Relaxed structures: CdCN2

A uniaxial stress strained CdCN2 along [1-100]. Positive strain is tensile. The atoms and the rest of the lattice relaxed, so that the only stress is the imposed one.

CdCN2 (R-3m), -0.75% uniaxial strain along [1-100], relaxed in PBEsol (VASP):
{"group": "C2/m", "cell": {"a": 6.077, "b": 3.545, "c": 5.256, "beta": 112.62}, "sites": [["C", "2d", 0, 0.5, 0.5], ["Cd", "2a", 0, 0, 0], ["N", "4i", 0.0845, 0.5, 0.7546]]}

CdCN2 (R-3m), -0.75% uniaxial strain along [1-100], relaxed in r2SCAN (VASP):
{"group": "C2/m", "cell": {"a": 6.113, "b": 3.566, "c": 5.275, "beta": 112.64}, "sites": [["C", "2d", 0, 0.5, 0.5], ["Cd", "2a", 0, 0, 0], ["N", "4i", 0.084, 0.5, 0.7527]]}

CdCN2 (R-3m), +0.75% uniaxial strain along [1-100], relaxed in PBEsol (VASP):
{"group": "C2/m", "cell": {"a": 6.169, "b": 3.525, "c": 5.258, "beta": 113.06}, "sites": [["C", "2d", 0, 0.5, 0.5], ["Cd", "2a", 0, 0, 0], ["N", "4i", 0.0855, 0.5, 0.7554]]}

CdCN2 (R-3m), +0.75% uniaxial strain along [1-100], relaxed in r2SCAN (VASP):
{"group": "C2/m", "cell": {"a": 6.206, "b": 3.546, "c": 5.278, "beta": 113.1}, "sites": [["C", "2d", 0, 0.5, 0.5], ["Cd", "2a", 0, 0, 0], ["N", "4i", 0.0849, 0.5, 0.7535]]}

CdCN2 (R-3m), +1.5% uniaxial strain along [1-100], relaxed in PBEsol (VASP):
{"group": "C2/m", "cell": {"a": 6.215, "b": 3.516, "c": 5.259, "beta": 113.28}, "sites": [["C", "2d", 0, 0.5, 0.5], ["Cd", "2a", 0, 0, 0], ["N", "4i", 0.0858, 0.5, 0.7558]]}

CdCN2 (R-3m), +1.5% uniaxial strain along [1-100], relaxed in r2SCAN (VASP):
{"group": "C2/m", "cell": {"a": 6.252, "b": 3.536, "c": 5.279, "beta": 113.32}, "sites": [["C", "2d", 0, 0.5, 0.5], ["Cd", "2a", 0, 0, 0], ["N", "4i", 0.0853, 0.5, 0.7538]]}

CdCN2 (R-3m), +1.5% uniaxial strain along [1-100], other dimensions held, relaxed in PBEsol (VASP):
{"group": "C2/m", "cell": {"a": 6.215, "b": 3.535, "c": 5.269, "beta": 113.15}, "sites": [["C", "2d", 0, 0.5, 0.5], ["Cd", "2a", 0, 0, 0], ["N", "4i", 0.0855, 0.5, 0.7552]]}

CdCN2 (R-3m), +1.5% uniaxial strain along [1-100], other dimensions held, relaxed in r2SCAN (VASP):
{"group": "C2/m", "cell": {"a": 6.252, "b": 3.556, "c": 5.289, "beta": 113.21}, "sites": [["C", "2d", 0, 0.5, 0.5], ["Cd", "2a", 0, 0, 0], ["N", "4i", 0.085, 0.5, 0.7533]]}
